Relaxed structures: CaCuSnO4

In CaCuSnO4, every Ca atom was replaced by Sr or Ba. Each began in the structure of CaCuSnO4, and the atoms and the lattice relaxed within its symmetry.

SrCuSnO4 (I4mm), held on the lattice of CaCuSnO4, relaxed in PBEsol (VASP):
{"group": "I4mm", "cell": {"a": 3.763, "c": 11.527}, "sites": [["Cu", "2a", 0, 0, 0.9936], ["O", "4b", 0, 0.5, 0.269], ["O", "4b", 0, 0.5, 0.4887], ["Sn", "2a", 0, 0, 0.3485], ["Sr", "2a", 0, 0, 0.6425]]}
